Crystal record: K6TiVO7 (Pc)

The starting structure is that of K6Ti2O7 (Pc), with the Ti on one of its sites replaced by V.

VASP relaxed the atoms and the lattice in PBE+U, with PBE PAW potentials (O, K_sv, Ti_pv, V_pv), a 520 eV cutoff, Gaussian smearing of 0.05 eV, U = 3.25 eV on V d and 4×3×3 k-points along the computed cell's own vectors. r2SCAN was run once at that geometry, with no U, from the same starting spins. The spins are collinear and spin–orbit coupling is left out, so no moment has an orbital part. An atom's moment is the part within a sphere round it, so the atoms' moments needn't add up to the cell's. In a test, such moments on V to Ni lay typically 0.2 to 0.4 μB from measured ordered moments. In a test, a search of spin orders like the one below ended with antiparallel spins for three in four known antiferromagnets, and with parallel ones for seven in eight ferromagnets.

Computing times, on virtual CPUs of a shared server
Method | k-points | Work | Runs | Total CPU time
PBE+U (VASP) | 4×3×3 | 1 cell of 30 atoms, relaxed | 6 | 8.9 h
r2SCAN (VASP) | 4×3×3 | 1 cell of 30 atoms, fixed geometry | 1 | 2.2 h
A total includes any relaxation, mostly from another method's geometry, and further runs for band edges, spin states, other properties or references, whose cells and meshes can differ.

The PBE+U formation energy is against the pure elements, each relaxed by the same method but with no U on V. It includes the fitted corrections of Wang et al. (2021) that the Materials Project uses: −0.687 eV for each O and −1.700 eV for each V. In a test on known compounds, such values lay typically 0.05 eV per atom from measured enthalpies, and over 0.18 in one case of ten. It doesn't show whether the crystal is stable against other compounds.

The crystal is monoclinic, Pc (No. 7), with a = 6.650 Å, b = 9.291 Å, c = 11.496 Å, β = 123.5°. These and the sites are of the conventional cell, and the computed one has 30 atoms.

Element | Site | Position | Spin moment in PBE+U (μB) | Spin moment in r2SCAN (μB)
O | 2a | 0.2768, 0.0936, 0.9953 | −0.02 | −0.02
O | 2a | 0.8105, 0.4484, 0.2852 | 0.00 | 0.00
O | 2a | 0.5436, 0.6551, 0.0521 | 0.00 | 0.00
O | 2a | 0.0718, 0.1460, 0.1660 | 0.00 | 0.01
O | 2a | 0.8037, 0.0472, 0.4306 | 0.00 | 0.01
O | 2a | 0.8094, 0.2463, 0.8557 | 0.00 | 0.00
O | 2a | 0.3480, 0.5781, 0.2254 | 0.00 | 0.00
K | 2a | 0.3723, 0.1014, 0.7956 | 0.00 | 0.00
K | 2a | 0.1006, 0.2218, 0.4024 | 0.00 | 0.00
K | 2a | 0.2508, 0.5933, 0.4256 | 0.00 | 0.00
K | 2a | 0.9004, 0.4531, 0.0789 | 0.00 | 0.00
K | 2a | 0.5140, 0.2759, 0.3128 | 0.00 | 0.00
K | 2a | 0.7182, 0.0450, 0.6378 | 0.00 | 0.00
Ti | 2a | 0.6193, 0.6074, 0.2254 | 0.01 | 0.02
V | 2a | 0.0060, 0.1060, 0.9940 | 0.94 | 0.89

Net spin moment of the 30-atom cell: PBE+U gives 2.00 μB, r2SCAN gives 2.01 μB
Formation energy: PBE+U gives −2.342 eV/atom
Volume: PBE+U gives 19.74 Å³ per atom

In PBE+U the state given has parallel spins, and a gap at the computed k-points. Its spins started with sizes of 0.6 μB on Ti and 3 μB on V. The crystal was first relaxed from a start with parallel spins, and one other pattern of signs was then tried at that geometry. The first state is the one given. The other had antiparallel spins that cancel, and lay within 1 meV per atom of V of it, above or below. So small a difference leaves the true order open. The relaxation kept the symmetry of the atoms and their starting spins. Any distortions of under 0.02 Å were then averaged out.